Crystal record: Y6IrO12 (R-3)

The starting structure is a calculated one from the Alexandria database (agm006089649).

Structure relaxed by r2SCAN in the program VASP. Also run on that structure: the hybrid HSE06 (VASP). Relaxed separately: PBEsol (VASP).

Computing times, on virtual CPUs of a shared Intel Xeon server
Method | k-points | One run
r2SCAN (VASP) | 6×6×6 | 5.6 min on 16 CPUs
PBEsol (VASP) | 6×6×6 | 5.5 min on 16 CPUs
HSE06 (VASP) | 3×3×3 | 44 min on 16 CPUs
One run is the wall time to compute the 19-atom cell from scratch, at fixed geometry with those k-points, plus any analysis of its bands, orbitals and charges, which differs between methods.

Spin-orbit coupling is left out of the properties listed below, though the crystal holds Ir. The spins were started parallel, and another order may lie lower.

The crystal is trigonal (R-3). Its primitive cell in POSCAR format:
Y6IrO12
1.0
4.8814 2.8183 3.1105
-4.8814 2.8183 3.1105
0 -5.6366 3.1105
O Y Ir
12 6 1
Direct
0.5668 0.8231 0.4075
0.4332 0.1769 0.5925
0.8231 0.4075 0.5668
0.1769 0.5925 0.4332
0.4075 0.5668 0.8231
0.5925 0.4332 0.1769
0.0695 0.2979 0.9659
0.9305 0.7021 0.0341
0.2979 0.9659 0.0695
0.7021 0.0341 0.9305
0.9659 0.0695 0.2979
0.0341 0.9305 0.7021
0.3132 0.6104 0.1437
0.6868 0.3896 0.8563
0.6104 0.1437 0.3132
0.3896 0.8563 0.6868
0.1437 0.3132 0.6104
0.8563 0.6868 0.3896
0 0 0

At 0 K, the machine-learned potential MACE-MPA-0 finds no imaginary vibration at the zone centre.

Property | Method and value
Band gap (eV) | r2SCAN gives 0.99, HSE06 gives 2.00, PBEsol gives 0.43
Formation energy (eV/atom) | r2SCAN gives −3.309, PBEsol gives −3.102
Spin moment per atom (μB) | r2SCAN gives 0.16, HSE06 gives 0.16, PBEsol gives 0.16
Volume per atom (Å³) | r2SCAN gives 13.51, PBEsol gives 13.26

In r2SCAN the valence edge is mainly O p and Ir d; the conduction edge is mainly Ir d and O p. In Quantum ESPRESSO, PBEsol gives a band gap of 0.52 eV (while in VASP it gives 0.43 eV).